Relaxed structures: Cs2AgGaCl6

Films of Cs2AgGaCl6 with (11-20) faces were cut to different thicknesses. Each has the bulk's composition, and bare surfaces. Indices refer to the conventional cell of the ordered crystal (P-3m1). The in-plane lattice was held at the bulk's, and all atoms relaxed.

The (11-20) surface of Cs2AgGaCl6 (P-3m1), 7.4 Å film, relaxed in PBE (GPAW):
20
Lattice="6.7288 0 0 0 12.7854 0 0 0 20.1017" pbc="T T F"
Cl 2.098 5.236 6.608
Cl 4.63 7.55 6.608
Ag 0 6.393 6.869
Cl 4.861 4.527 8.253
Cl 1.868 8.258 8.253
Ga 3.364 6.393 8.386
Cs 1.716 2.327 8.492
Cs 5.013 10.459 8.492
Cl 4.701 1.024 9.986
Cl 2.028 11.761 9.986
Cl 2.028 5.369 10.116
Cl 4.701 7.417 10.116
Cs 5.013 4.066 11.609
Cs 1.716 8.72 11.609
Ga 3.364 0 11.716
Cl 1.868 1.865 11.849
Cl 4.861 10.92 11.849
Ag 0 0 13.233
Cl 4.63 1.157 13.494
Cl 2.098 11.628 13.494

The (11-20) surface of Cs2AgGaCl6 (P-3m1), 11.1 Å film, relaxed in PBE (GPAW):
30
Lattice="6.7288 0 0 0 12.7854 0 0 0 23.8031" pbc="T T F"
Cl 2.106 5.261 6.489
Cl 4.623 7.525 6.489
Ag 0 6.393 6.837
Cl 4.859 4.501 8.222
Cl 1.87 8.284 8.222
Ga 3.364 6.393 8.293
Cs 1.89 2.432 8.431
Cs 4.838 10.353 8.431
Cl 2.007 5.369 9.968
Cl 4.722 7.416 9.968
Cl 4.792 0.953 10.173
Cl 1.937 11.833 10.173
Ag 0 0 11.902
Ga 3.364 0 11.902
Cl 1.995 1.968 11.902
Cs 4.969 4.458 11.902
Cs 1.76 8.327 11.902
Cl 4.734 10.817 11.902
Cl 4.792 0.953 13.63
Cl 1.937 11.833 13.63
Cl 2.007 5.369 13.835
Cl 4.722 7.416 13.835
Cs 1.89 2.432 15.372
Cs 4.838 10.353 15.372
Ga 3.364 6.393 15.51
Cl 4.859 4.501 15.581
Cl 1.87 8.284 15.581
Ag 0 6.393 16.966
Cl 2.106 5.261 17.314
Cl 4.623 7.525 17.314

The (11-20) surface of Cs2AgGaCl6 (P-3m1), 14.8 Å film, relaxed in PBE (GPAW):
40
Lattice="6.7288 0 0 0 12.7854 0 0 0 27.5045" pbc="T T F"
Cl 2.103 5.264 6.52
Cl 4.625 7.521 6.52
Ag 0 6.393 6.851
Cl 4.845 4.499 8.249
Cl 1.883 8.286 8.249
Ga 3.364 6.393 8.327
Cs 1.818 2.422 8.432
Cs 4.911 10.363 8.432
Cl 1.998 5.38 10.008
Cl 4.731 7.406 10.008
Cl 4.778 0.948 10.063
Cl 1.951 11.837 10.063
Ga 3.364 0 11.817
Ag 0 0 11.86
Cl 1.963 1.962 11.863
Cs 4.886 4.352 11.855
Cs 1.843 8.433 11.855
Cl 4.766 10.823 11.863
Cl 4.777 1.006 13.491
Cl 1.951 11.779 13.491
Cl 1.951 5.387 14.013
Cl 4.777 7.399 14.013
Cs 1.843 2.041 15.65
Cl 4.766 4.431 15.642
Ag 0 6.393 15.645
Cl 1.963 8.355 15.642
Cs 4.886 10.745 15.65
Ga 3.364 6.393 15.688
Cl 1.951 5.445 17.441
Cl 4.778 7.341 17.441
Cl 4.731 1.013 17.496
Cl 1.998 11.772 17.496
Cs 4.911 3.971 19.072
Cs 1.818 8.815 19.072
Ga 3.364 0 19.177
Cl 1.883 1.894 19.256
Cl 4.845 10.892 19.256
Ag 0 0 20.654
Cl 4.625 1.129 20.984
Cl 2.103 11.657 20.984
